Cu4ZnCdPb2Te8 (Amm2)

Cu4ZnCdPb2Te8 was derived from Cu2CdSnTe4 (I-42m) by replacing Sn by Pb, then replacing 50% of the Cd by Zn in an ordered pattern.

How was it computed?
PBEsol: plane-wave DFT (Quantum ESPRESSO), gave the structure
HSE06: hybrid DFT (VASP), at the PBEsol geometry
PET-OMat-S: machine-learned potential, relaxed for itself

Computing times, on virtual CPUs of a shared Intel Xeon server
Method | k-points | One run
PBEsol (Quantum ESPRESSO) | 4×4×3 | 6 min on 8 CPUs
r2SCAN (VASP) | 4×4×3 | not given
MS0 (VASP) | 4×4×3 | not given
HSE06 (VASP) | 4×4×4 | not given
PET-OMat-S | n/a | under 1 s on 1 CPU
One run is the wall time to compute the 16-atom cell from scratch, at fixed geometry with those k-points, plus any analysis of its bands, orbitals and charges, which differs between methods. HSE06 (VASP) takes its exact exchange from every second k-point along each axis.

HSE06 tends to make a metal's bands too wide and its moments too large, so a GGA is often nearer to measurement. The density of states is a broadened average over interpolated bands, and can be 20% or more from the value at the Fermi level itself. The k-mesh alone can make changes of about 3% in the density of states, so its trend here is hardly resolved.

What does the calculation predict?
Formation energy (eV/atom): PBEsol gives −0.099, PET-OMat-S gives −0.185
Volume per atom (Å³): PBEsol gives 29.59, PET-OMat-S gives 31.04
Bulk modulus (GPa): PET-OMat-S gives 42
Density of states within 0.4 eV of E_F (states/eV per atom): PBEsol gives 0.38, HSE06 gives 0.15

It has no band gap in PBEsol, and the states at the Fermi level are mainly Te p and Cu d. It has none in HSE06 either.

What is known of its stability?
At 0 K, PET-OMat-S finds no imaginary vibration at the zone centre.

Where are the atoms?
{"space_group": "Amm2 (No. 38)", "abc_angstrom": [8.747, 8.75, 12.372], "angles": [90, 90, 90], "sites": [["Cu", "8f", 0.2451, 0.2485, 0.2499], ["Zn", "2a", 0, 0, 0.0005], ["Cd", "2b", 0.5, 0, 0.4978], ["Pb", "2a", 0, 0, 0.4985], ["Pb", "2b", 0.5, 0, 0.0031], ["Te", "4c", 0.257, 0, 0.6455], ["Te", "4c", 0.225, 0, 0.1421], ["Te", "4d", 0, 0.2707, 0.3615], ["Te", "4e", 0.5, 0.2429, 0.3512]]}